Hexagonal PbGeC2 from first principles

This crystal was built from PbSiC2 (P63mc; itself made from SiC by substitution) by replacing Si by Ge.

PBE: plane-wave DFT (Quantum ESPRESSO), gave the structure
PET-OMat-S: machine-learned potential, relaxed for itself
r2SCAN: meta-GGA DFT (GPAW), at the PBE geometry

Computing times, on virtual CPUs of a shared server
Method | k-points | One run
PBE (Quantum ESPRESSO) | 9×9×3 | 2.4 min on 2 CPUs
r2SCAN (GPAW) | 9×9×3 | not given
PET-OMat-S | n/a | under 1 s on 1 CPU
One run is the wall time to compute the 8-atom cell from scratch, at fixed geometry with those k-points, plus any analysis of its bands, orbitals and charges, which differs between methods.

Spin-orbit coupling is left out of the properties listed below, though the crystal holds Pb. The formation energy's elemental references include diamond-cubic C.

Band gap (eV): PBE gives 0.08, r2SCAN gives 0.20
Formation energy (eV/atom): PBE gives 1.042, PET-OMat-S gives 1.050
Volume per atom (Å³): PBE gives 15.39, PET-OMat-S gives 15.47
Bulk modulus (GPa): PET-OMat-S gives 122

The PBE gap is so narrow that the bands may be crossed or inverted. Local-orbital PBEsol in the program PySCF disagrees on the band gap, giving 0.47 eV. The hybrid HSE06@PBE in the program GPAW has no result, as it needs a gap in the underlying bands, and they have none. G0W0@PBEsol in the program VASP has no result, as it needs a gap in the underlying bands, and they have none.

At 0 K, PET-OMat-S finds no imaginary vibration in a supercell of 32 atoms. In PBE it is unstable against its elements.

The crystal is hexagonal (P63mc). Its primitive cell in extended XYZ format, in Å:
8
Lattice="3.501 0 0 -1.7505 3.032 0 0 0 11.5995" pbc="T T T"
C 1.751 1.011 8.881
C 0 2.021 3.081
C 0 0 5.657
C 0 0 11.457
Ge 1.751 1.011 10.85
Ge 0 2.021 5.05
Pb 0 0 7.972
Pb 0 0 2.172

Ge has 4 C at 1.97 to 2.11 Å; Pb has 4 C at 2.22 to 2.31 Å.